Relaxed structures: NaH

In NaH, every H atom was replaced by F, Cl or Br. Each began in the structure of NaH, and the atoms and the lattice relaxed within its symmetry.

NaH (Fm-3m), relaxed in PBEsol (Quantum ESPRESSO):
{"group": "Fm-3m", "cell": {"a": 4.791}, "sites": [["H", "4b", 0, 0, 0.5], ["Na", "4a", 0, 0, 0]]}

NaH (Fm-3m), relaxed in LDA (VASP):
{"group": "Fm-3m", "cell": {"a": 4.69}, "sites": [["H", "4b", 0, 0, 0.5], ["Na", "4a", 0, 0, 0]]}

NaH (Fm-3m), relaxed in rev-vdW-DF2 (CP2K):
{"group": "Fm-3m", "cell": {"a": 4.814}, "sites": [["H", "4b", 0, 0, 0.5], ["Na", "4a", 0, 0, 0]]}

NaF (Fm-3m), relaxed in rev-vdW-DF2 (CP2K):
{"group": "Fm-3m", "cell": {"a": 4.655}, "sites": [["F", "4b", 0, 0, 0.5], ["Na", "4a", 0, 0, 0]]}

NaCl (Fm-3m), relaxed in LDA (VASP):
{"group": "Fm-3m", "cell": {"a": 5.468}, "sites": [["Cl", "4b", 0, 0, 0.5], ["Na", "4a", 0, 0, 0]]}

NaCl (Fm-3m), relaxed in rev-vdW-DF2 (CP2K):
{"group": "Fm-3m", "cell": {"a": 5.618}, "sites": [["Cl", "4b", 0, 0, 0.5], ["Na", "4a", 0, 0, 0]]}
